Relaxed structures: InS

In InS, every S atom was replaced by Se or Te. Each began in the structure of InS, and the atoms and the lattice relaxed within its symmetry.

InSe (Pnnm), held on the lattice of InS, relaxed in PBEsol (GPAW):
{"group": "Pnnm", "cell": {"a": 4.367, "b": 10.658, "c": 3.942}, "sites": [["In", "4g", 0.1131, 0.1183, 0], ["Se", "4g", 0.0245, 0.3582, 0]]}
